Relaxed structures: GaB3N2P2

In GaB3N2P2, every P atom was replaced by As or Sb. Each began in the structure of GaB3N2P2, and the atoms and the lattice relaxed within its symmetry.

GaB3N2As2 (Amm2), held on the lattice of GaB3N2P2, relaxed in PBEsol (VASP):
{"group": "Amm2", "cell": {"a": 3.064, "b": 6.121, "c": 8.818}, "sites": [["As", "4e", 0.5, 0.2347, 0.6364], ["B", "2b", 0.5, 0, 0.4751], ["B", "4d", 0, 0.2415, 0.7758], ["Ga", "2b", 0.5, 0, 0.9694], ["N", "2a", 0, 0, 0.3795], ["N", "2a", 0, 0, 0.8517]]}
